Computed properties of W3PtS6Se2 (P3m1)

W3PtS6Se2 was built from Sn3PtS6Se2 (P3m1; itself made from SnS2 by substitution) by replacing Sn by Zr, then replacing Zr by W.

r2SCAN+rVV10: meta-GGA DFT (VASP), gave the structure
HSE06: hybrid DFT (VASP), at the r2SCAN+rVV10 geometry
rev-vdW-DF2: plane-wave DFT (VASP), relaxed for itself

Computing times, on virtual CPUs of a shared Intel Xeon server
Method | k-points | One run
r2SCAN+rVV10 (VASP) | 10×10×2 | 3.8 min on 8 CPUs
rev-vdW-DF2 (VASP) | 10×10×2 | 2.6 min on 8 CPUs
revTPSS (VASP) | 10×10×2 | 22 min on 2 CPUs
HLE17 (VASP) | 10×10×2 | 35 min on 2 CPUs
HSE06 (VASP) | 10×10×2 | 42 min on 16 CPUs
One run is the wall time to compute the 12-atom cell from scratch, at fixed geometry with those k-points, plus any analysis of its bands, orbitals and charges, which differs between methods. HSE06 (VASP) takes its exact exchange from every second k-point along each axis.

A machine-learned potential finds that this structure, once disturbed, distorts and gains at least 91 meV per atom. The formation energy's elemental references include the S8 molecule. HSE06 tends to make a metal's bands too wide and its moments too large, so a GGA is often nearer to measurement. The density of states is a broadened average over interpolated bands, and can be 20% or more from the value at the Fermi level itself.

The crystal is trigonal (P3m1). Its primitive cell in fractional coordinates:
a, b, c = 3.343, 3.343, 23.864 Å; α, β, γ = 90°, 90°, 120°
S 0.3333 0.6667 0.9975
S 0.3333 0.6667 0.2479
S 0 0 0.8756
S 0.6667 0.3333 0.6295
S 0.3333 0.6667 0.5051
S 0.3333 0.6667 0.7512
Se 0 0 0.3798
Se 0.6667 0.3333 0.1187
W 0.6667 0.3333 0.3093
W 0.6667 0.3333 0.8135
W 0 0 0.5673
Pt 0 0 0.0546

Formation energy (eV/atom): r2SCAN+rVV10 gives −0.518, rev-vdW-DF2 gives −0.502
Volume per atom (Å³): r2SCAN+rVV10 gives 19.25, rev-vdW-DF2 gives 18.99
Density of states within 0.4 eV of E_F (states/eV per atom): r2SCAN+rVV10 gives 0.34, HSE06 gives 0.23, rev-vdW-DF2 gives 0.39

It has no band gap in r2SCAN+rVV10, and the states at the Fermi level are mainly W d and S p. It has none in HSE06 either. The tight-binding model GFN1-xTB disagrees on the volume per atom, giving 16.54 Å³.